Relaxed structures from a DFT study of La on Mg's site in MgO (Fm-3m)

They can include metastable forms and reference structures, such as a clean host or a free molecule. Learned potentials proposed many of the starting structures, and made any amorphous part.

A periodic cell (LaMg38O39, charge +1), relaxed in r2SCAN:
78
Lattice="-6.306 4.204 6.306 -6.306 -6.306 4.204 6.306 4.204 6.306" pbc="T T T"
O -2.094 -2.091 2.087
Mg -2.179 0.001 2.173
O 0.001 0.002 2.287
Mg -4.123 -4.131 4.196
O -4.189 -2.082 4.192
Mg -2.096 -2.091 4.2
Mg -4.208 -0.001 4.213
O -2.116 0.006 4.221
O -4.21 2.113 4.211
Mg -2.092 2.101 4.209
O 0.001 2.118 4.219
Mg 2.093 2.1 4.208
Mg 0.001 0.011 4.262
O -4.211 -4.219 6.289
O -6.305 -2.093 6.306
Mg -4.207 -2.103 6.289
O -2.115 -2.112 6.281
Mg -6.305 -0.059 6.314
O -4.188 -0.024 6.309
Mg -2.097 -0.014 6.301
O 0.001 0.002 6.294
O -6.304 1.916 6.302
Mg -4.126 2.025 6.305
O -2.078 2.084 6.308
Mg 0.001 2.105 6.296
O 2.08 2.084 6.308
La -6.304 4.195 6.306
O 4.01 4.2 6.3
Mg -6.306 -4.133 6.374
Mg -2.18 -2.109 8.329
Mg 0.001 0.072 8.333
O -8.383 -2.109 8.387
Mg -6.305 -2.098 8.408
O -4.227 -2.111 8.387
Mg -8.397 -0.009 8.404
O -6.304 -0.02 8.421
Mg -4.211 -0.011 8.404
O -2.093 -0.016 8.416
O -4.21 2.111 8.393
Mg -2.092 2.107 8.403
O 0.001 2.12 8.386
Mg 2.094 2.109 8.403
O -2.078 4.207 8.42
Mg 0.001 4.197 8.4
O 2.081 4.209 8.42
Mg -6.305 2.029 8.471
Mg -4.125 4.204 8.478
Mg 0.001 6.233 10.433
O -10.315 -2.104 10.504
Mg -8.34 -2.103 10.505
O -6.305 -2.104 10.506
Mg -4.272 -2.104 10.506
O -8.384 0.015 10.499
Mg -6.306 -0.006 10.511
O -4.226 0.014 10.5
Mg -2.179 0.073 10.502
O 0 0.185 10.503
O -6.305 2.096 10.512
Mg -4.207 2.113 10.506
O -2.116 2.12 10.498
Mg 0 2.161 10.494
O -4.189 4.21 10.527
Mg -2.096 4.2 10.518
O 0.001 4.193 10.501
O -2.094 6.314 10.517
Mg -6.304 2.088 12.545
Mg -8.397 -0.004 12.598
O -6.304 -0.019 12.589
Mg -4.212 -0.002 12.6
O -2.094 -0.014 12.595
O -4.188 2.093 12.586
Mg -2.096 2.101 12.595
Mg -4.207 4.19 12.607
O -2.116 4.181 12.615
Mg -2.178 6.23 12.611
O -6.305 2.097 14.519
Mg -4.124 2.097 14.635
O -4.211 4.191 14.722

A periodic cell (LaMg79O80, charge +1), relaxed in r2SCAN:
160
Lattice="-4.204 8.408 8.408 -8.408 8.408 -4.204 -4.204 -8.408 8.408" pbc="T T T"
La -8.407 8.404 -4.2
O -4.204 4.204 -2.102
O -6.313 6.312 -2.109
Mg -8.408 6.227 -2.025
O -8.41 8.408 -1.922
O -4.23 2.119 -0.003
Mg -2.18 2.181 0
Mg -8.41 4.188 0.018
O -6.312 4.208 -0.001
Mg -4.222 4.22 -0.002
Mg -10.515 6.303 0.017
O -8.411 6.288 0.025
Mg -6.306 6.302 0.016
Mg -10.515 10.513 0.017
Mg -8.413 8.408 0.065
Mg -6.306 0 2.102
O -4.229 0 2.116
O -10.518 2.095 2.109
Mg -8.392 2.105 2.102
O -6.306 2.104 2.102
Mg -4.221 2.105 2.102
O -2.095 2.095 2.094
Mg -10.506 4.221 2.099
O -8.409 4.199 2.108
Mg -6.306 4.204 2.102
O -4.203 4.199 2.096
O -10.51 6.31 2.107
Mg -8.409 6.299 2.11
O -6.306 6.303 2.102
Mg -10.521 8.408 2.109
O -8.413 8.408 2.109
Mg -6.306 8.408 2.102
O -10.51 10.506 2.107
Mg -8.409 10.516 2.11
Mg -10.506 12.595 2.1
Mg -2.18 -0.001 2.178
O -2.102 -4.204 4.204
Mg -6.298 -2.109 4.204
O -4.203 -2.099 4.198
O -10.33 -0.001 4.205
Mg -8.343 -0.001 4.209
O -6.299 0 4.209
Mg -4.221 0 4.219
O -2.123 0 4.228
O -8.382 2.119 4.207
Mg -6.298 2.108 4.205
O -4.203 2.098 4.198
Mg -10.432 2.181 4.204
O -10.493 4.23 4.205
Mg -8.39 4.219 4.206
O -6.3 4.208 4.205
Mg -4.202 4.188 4.186
O -2.102 4.204 4.204
Mg -10.505 6.315 4.205
O -8.402 6.309 4.205
Mg -6.306 6.302 4.187
O -4.201 6.288 4.179
O -10.514 8.408 4.199
Mg -8.423 8.408 4.187
O -6.32 8.408 4.179
Mg -10.505 10.501 4.205
O -8.402 10.506 4.205
O -10.492 12.586 4.205
Mg -4.203 6.227 6.229
Mg -6.382 8.407 6.228
Mg -6.309 -4.187 6.302
O -4.203 -4.178 6.288
Mg -8.391 -2.105 6.311
O -6.301 -2.098 6.306
Mg -4.203 -2.093 6.301
O -8.385 0 6.326
Mg -6.299 0 6.316
O -4.209 0 6.31
O -10.518 2.095 6.298
Mg -8.391 2.105 6.311
O -6.301 2.098 6.306
Mg -4.203 2.093 6.301
O -12.614 4.229 6.324
Mg -10.508 4.221 6.31
O -8.408 4.204 6.306
Mg -6.308 4.187 6.302
O -4.203 4.178 6.288
Mg -12.613 6.315 6.311
O -10.516 6.31 6.306
Mg -8.425 6.303 6.301
O -6.299 6.312 6.313
O -12.608 8.408 6.302
Mg -10.517 8.408 6.295
O -8.432 8.408 6.285
Mg -12.613 10.501 6.311
O -10.515 10.506 6.306
Mg -8.425 10.513 6.301
O -12.613 12.586 6.324
Mg -10.508 12.595 6.31
Mg -10.435 -0.001 6.384
Mg -12.613 2.18 6.384
O -4.205 -6.12 8.407
O -6.324 -4.178 8.407
Mg -4.204 -4.133 8.408
O -8.414 -2.099 8.407
Mg -6.311 -2.093 8.407
O -4.204 -2.087 8.408
O -10.496 0 8.433
Mg -8.393 -0.001 8.424
O -6.302 0 8.412
Mg -4.204 0.001 8.408
O -12.615 2.119 8.434
Mg -10.51 2.105 8.424
O -8.414 2.098 8.406
Mg -6.311 2.093 8.407
O -4.204 2.088 8.408
Mg -4.204 4.135 8.408
Mg -12.614 4.219 8.426
O -10.516 4.199 8.407
Mg -8.426 4.188 8.406
O -6.324 4.178 8.407
O -4.204 6.122 8.408
Mg -6.383 6.227 8.408
O -12.613 6.309 8.414
Mg -10.518 6.299 8.407
O -8.433 6.288 8.405
O -14.694 8.408 8.384
Mg -12.595 8.408 8.393
O -10.517 8.408 8.403
Mg -8.474 8.408 8.403
O -6.487 8.407 8.406
O -12.614 10.506 8.414
Mg -10.518 10.516 8.407
Mg -14.635 8.407 10.434
Mg -6.31 -4.187 10.512
Mg -8.408 -2.109 10.502
O -6.306 -2.098 10.505
O -8.403 0 10.502
Mg -6.296 0 10.503
O -10.51 2.104 10.51
Mg -8.408 2.108 10.502
O -6.306 2.098 10.505
O -12.613 4.208 10.516
Mg -10.51 4.203 10.51
O -8.407 4.208 10.504
Mg -6.31 4.187 10.512
O -14.721 6.312 10.517
Mg -12.596 6.302 10.51
O -10.51 6.303 10.51
Mg -8.425 6.303 10.51
O -6.299 6.312 10.503
O -12.587 8.408 10.496
Mg -8.403 0 12.546
Mg -6.301 -2.105 12.595
Mg -10.51 2.105 12.596
O -8.405 2.119 12.586
Mg -6.301 2.105 12.595
Mg -12.594 4.188 12.614
O -10.504 4.199 12.613
Mg -8.406 4.219 12.594
Mg -14.637 6.227 12.613
O -12.587 6.288 12.615
O -8.406 -0.001 14.532
Mg -8.408 2.181 14.636
O -10.503 2.095 14.722

A periodic cell (LaMg38O39, charge +1), relaxed in HSE06:
78
Lattice="-6.306 4.204 6.306 -6.306 -6.306 4.204 6.306 4.204 6.306" pbc="T T T"
O -2.095 -2.094 2.089
Mg -2.176 0.002 2.169
O 0.001 0.001 2.272
Mg -4.127 -4.134 4.196
O -4.187 -2.086 4.191
Mg -2.095 -2.09 4.204
Mg -4.208 -0.006 4.214
O -2.117 0.007 4.218
O -4.208 2.108 4.209
Mg -2.092 2.101 4.209
O 0.001 2.12 4.216
Mg 2.094 2.102 4.209
Mg 0.001 0.01 4.252
O -4.209 -4.214 6.291
O -6.305 -2.093 6.307
Mg -4.209 -2.1 6.288
O -2.117 -2.113 6.283
Mg -6.305 -0.054 6.314
O -4.187 -0.02 6.31
Mg -2.095 -0.016 6.298
O 0.001 0.004 6.291
O -6.305 1.926 6.304
Mg -4.128 2.029 6.305
O -2.081 2.081 6.308
Mg 0.001 2.106 6.293
O 2.083 2.081 6.308
La -6.304 4.197 6.305
Mg -2.044 4.202 6.302
O 4.03 4.202 6.301
Mg -6.305 -4.135 6.372
Mg -2.177 -2.108 8.332
Mg 0.001 0.069 8.332
O -8.387 -2.11 8.385
Mg -6.305 -2.095 8.41
O -4.223 -2.11 8.385
Mg -8.398 -0.012 8.405
O -6.305 -0.017 8.424
Mg -4.212 -0.011 8.405
O -2.095 -0.011 8.412
O -4.209 2.11 8.395
Mg -2.092 2.11 8.402
O 0.001 2.116 8.384
Mg 2.094 2.109 8.402
O -2.081 4.209 8.422
Mg 0.001 4.193 8.398
O 2.083 4.208 8.422
Mg -6.305 2.03 8.474
Mg -4.128 4.206 8.475
Mg 0.001 6.234 10.436
O -10.334 -2.104 10.505
O -6.305 -2.104 10.506
Mg -4.259 -2.104 10.506
O -8.386 0.017 10.499
Mg -6.304 -0.008 10.514
O -4.223 0.017 10.499
Mg -2.177 0.071 10.502
O 0 0.175 10.503
O -6.305 2.093 10.515
Mg -4.209 2.114 10.509
O -2.117 2.119 10.497
Mg 0.001 2.154 10.493
O -4.187 4.211 10.524
Mg -2.095 4.199 10.52
O 0.001 4.192 10.5
O -2.095 6.313 10.515
Mg -8.398 -0.003 12.598
O -6.305 -0.022 12.592
Mg -4.212 -0.004 12.598
O -2.095 -0.011 12.597
Mg -6.305 2.088 12.554
O -4.187 2.091 12.59
Mg -2.095 2.104 12.594
Mg -4.209 4.188 12.604
O -2.117 4.184 12.616
Mg -2.176 6.233 12.611
O -6.305 2.096 14.533
Mg -4.127 2.095 14.638
O -4.209 4.192 14.718

A periodic cell (LaMg38O39, net moment 1 μB), relaxed in HSE06:
78
Lattice="-6.306 4.204 6.306 -6.306 -6.306 4.204 6.306 4.204 6.306" pbc="T T T"
O -2.116 -2.118 2.093
Mg -2.175 -0.007 2.172
O -0.097 -0.094 2.331
La -6.276 -6.277 4.229
Mg -4.161 -4.169 4.222
O -4.196 -2.095 4.197
Mg -2.104 -2.1 4.206
Mg -4.214 -0.007 4.214
O -2.138 0 4.236
O -4.208 2.09 4.189
Mg -2.088 2.097 4.2
O 0.007 2.114 4.205
Mg 2.104 2.11 4.215
Mg -0.011 0.001 4.263
O -3.965 4.107 6.205
Mg -6.278 -4.169 6.336
O -4.151 -4.16 6.35
O -6.296 -2.1 6.297
Mg -4.193 -2.098 6.301
O -2.1 -2.104 6.29
Mg -6.303 -0.059 6.318
O -4.187 -0.029 6.31
Mg -2.097 -0.018 6.304
O 0.008 0.011 6.287
O -6.271 1.899 6.339
Mg -4.124 2.031 6.297
O -2.06 2.065 6.302
Mg 0.008 2.105 6.29
O 2.089 2.084 6.305
Mg -2.031 4.191 6.289
Mg -0.006 0.072 8.336
O -8.365 -2.111 8.362
Mg -6.298 -2.103 8.397
O -4.22 -2.098 8.402
Mg -2.145 -2.111 8.366
Mg -8.406 -0.015 8.407
O -6.308 -0.026 8.431
Mg -4.213 -0.008 8.406
O -2.115 -0.008 8.396
O -4.208 2.115 8.396
Mg -2.098 2.116 8.398
O 0.002 2.139 8.364
Mg 2.093 2.1 8.405
Mg -4.161 4.234 8.441
O -2.088 4.213 8.413
Mg -0.002 4.203 8.402
O 2.075 4.203 8.428
Mg -6.313 2.032 8.476
O -0.097 0.232 10.408
O -6.302 -2.102 10.502
Mg -4.261 -2.097 10.512
O -2.303 -2.073 10.541
O -8.394 0.006 10.505
Mg -6.308 -0.007 10.517
O -4.231 0.026 10.503
Mg -2.174 0.075 10.495
O -6.308 2.072 10.534
Mg -4.212 2.123 10.502
O -2.136 2.143 10.494
Mg -0.009 2.166 10.482
O -4.199 4.217 10.517
Mg -2.108 4.209 10.513
O -0.006 4.197 10.501
O -2.09 6.308 10.523
Mg -0.002 6.263 10.471
Mg -8.392 0.005 12.609
O -6.306 -0.023 12.599
Mg -4.21 -0.005 12.599
O -2.091 -0.009 12.599
Mg -6.297 2.09 12.558
O -4.177 2.094 12.582
Mg -2.088 2.099 12.587
Mg -4.201 4.193 12.605
O -2.114 4.187 12.613
Mg -2.142 6.261 12.611
O -6.271 2.127 14.512
Mg -4.124 2.088 14.639
O -4.208 4.192 14.72

A periodic cell (LaMg38O39, charge +1), relaxed in DD-RSH-CAM:
78
Lattice="-6.306 4.204 6.306 -6.306 -6.306 4.204 6.306 4.204 6.306" pbc="T T T"
O -2.096 -2.094 2.091
Mg -2.183 0.003 2.176
O 0.001 0.002 2.275
Mg -4.12 -4.128 4.195
O -4.184 -2.086 4.191
Mg -2.094 -2.089 4.207
Mg -4.209 -0.009 4.214
O -2.12 0.007 4.217
Mg 0.001 0.011 4.247
O -4.208 2.106 4.209
Mg -2.09 2.101 4.21
O 0.001 2.123 4.215
Mg 2.092 2.102 4.21
O -4.209 -4.212 6.291
O -6.305 -2.089 6.31
Mg -4.21 -2.097 6.287
O -2.12 -2.113 6.284
Mg -6.305 -0.05 6.315
O -4.184 -0.02 6.311
Mg -2.094 -0.017 6.295
O 0.001 0.007 6.286
O -6.305 1.922 6.305
Mg -4.121 2.023 6.306
O -2.08 2.079 6.308
Mg 0.001 2.108 6.29
O 2.082 2.079 6.308
La -6.304 4.197 6.305
Mg -2.048 4.202 6.302
Mg -6.305 -4.126 6.378
Mg -2.184 -2.109 8.326
Mg 0.001 0.075 8.324
O -8.386 -2.11 8.383
Mg -6.305 -2.092 8.411
O -4.224 -2.109 8.383
Mg -8.396 -0.013 8.405
O -6.305 -0.017 8.427
Mg -4.214 -0.012 8.405
O -2.096 -0.011 8.41
O -4.208 2.11 8.397
Mg -2.09 2.111 8.402
O 0.001 2.115 8.38
Mg 2.092 2.11 8.402
O -2.08 4.209 8.424
Mg 0.001 4.19 8.396
O 2.082 4.208 8.424
Mg -6.305 2.024 8.483
Mg -4.121 4.208 8.482
Mg 0.001 6.225 10.43
O -10.331 -2.104 10.505
O -6.305 -2.104 10.506
Mg -4.256 -2.104 10.506
O -2.278 -2.105 10.505
O -8.385 0.019 10.499
Mg -6.304 -0.01 10.517
O -4.224 0.019 10.499
Mg -2.184 0.077 10.501
O 0 0.179 10.502
O -6.305 2.091 10.52
Mg -4.21 2.115 10.512
O -2.119 2.119 10.497
Mg 0.001 2.15 10.492
O -4.184 4.211 10.524
Mg -2.095 4.197 10.521
O 0.001 4.188 10.498
O -2.096 6.311 10.515
Mg -8.397 -0.003 12.597
O -6.305 -0.025 12.593
Mg -4.213 -0.004 12.596
O -2.095 -0.009 12.598
Mg -6.305 2.087 12.558
O -4.184 2.091 12.59
Mg -2.095 2.107 12.593
Mg -4.21 4.187 12.601
O -2.12 4.184 12.617
Mg -2.183 6.227 12.612
O -6.305 2.095 14.53
Mg -4.12 2.094 14.632
O -4.208 4.192 14.716

A periodic cell (LaMg38O39, net moment 1 μB), relaxed in DD-RSH-CAM:
78
Lattice="-6.306 4.204 6.306 -6.306 -6.306 4.204 6.306 4.204 6.306" pbc="T T T"
O -2.119 -2.12 2.098
Mg -2.172 -0.009 2.166
O -0.097 -0.093 2.339
La -6.276 -6.283 4.228
Mg -4.156 -4.163 4.224
O -4.194 -2.097 4.197
Mg -2.104 -2.099 4.207
Mg -4.213 -0.008 4.213
O -2.138 0 4.231
O -4.202 2.087 4.185
Mg -2.087 2.097 4.198
O 0.008 2.119 4.204
Mg 2.105 2.111 4.217
Mg -0.01 0.002 4.262
O -3.955 4.109 6.205
Mg -6.275 -4.161 6.342
O -6.297 -2.096 6.301
Mg -4.194 -2.093 6.299
O -2.103 -2.106 6.289
Mg -6.303 -0.054 6.318
O -4.186 -0.026 6.308
Mg -2.1 -0.018 6.3
O 0.006 0.013 6.285
O -6.274 1.893 6.338
Mg -4.131 2.034 6.295
O -2.065 2.066 6.299
Mg 0.004 2.103 6.288
O 2.086 2.082 6.304
Mg -2.031 4.192 6.29
O -4.15 -4.159 6.351
Mg -0.009 0.065 8.336
O -8.369 -2.109 8.364
Mg -6.301 -2.098 8.399
O -4.221 -2.097 8.399
Mg -2.151 -2.104 8.359
Mg -8.408 -0.012 8.408
O -6.31 -0.025 8.435
Mg -4.214 -0.003 8.404
O -2.12 -0.003 8.391
O -4.206 2.121 8.398
Mg -2.1 2.116 8.396
O 0 2.132 8.362
Mg 2.094 2.1 8.404
Mg -4.155 4.235 8.449
O -2.088 4.212 8.416
Mg 0 4.196 8.401
O 2.076 4.2 8.428
Mg -6.315 2.035 8.474
O -0.098 0.241 10.407
O -6.301 -2.103 10.502
Mg -4.256 -2.098 10.512
O -2.31 -2.075 10.538
O -8.396 0.008 10.508
Mg -6.308 -0.007 10.518
O -4.23 0.027 10.503
Mg -2.172 0.07 10.492
O -6.308 2.072 10.535
Mg -4.21 2.12 10.504
O -2.135 2.139 10.494
Mg -0.008 2.166 10.483
O -4.196 4.217 10.52
Mg -2.106 4.205 10.516
O -0.006 4.194 10.498
O -2.086 6.311 10.526
Mg 0.006 6.256 10.464
Mg -8.388 0.004 12.61
O -6.302 -0.029 12.598
Mg -4.203 -0.008 12.599
O -2.083 -0.006 12.6
Mg -6.296 2.088 12.562
O -4.174 2.092 12.582
Mg -2.089 2.1 12.589
Mg -4.204 4.191 12.61
O -2.117 4.186 12.614
Mg -2.15 6.254 12.617
O -6.273 2.125 14.506
Mg -4.129 2.087 14.64
O -4.208 4.195 14.726
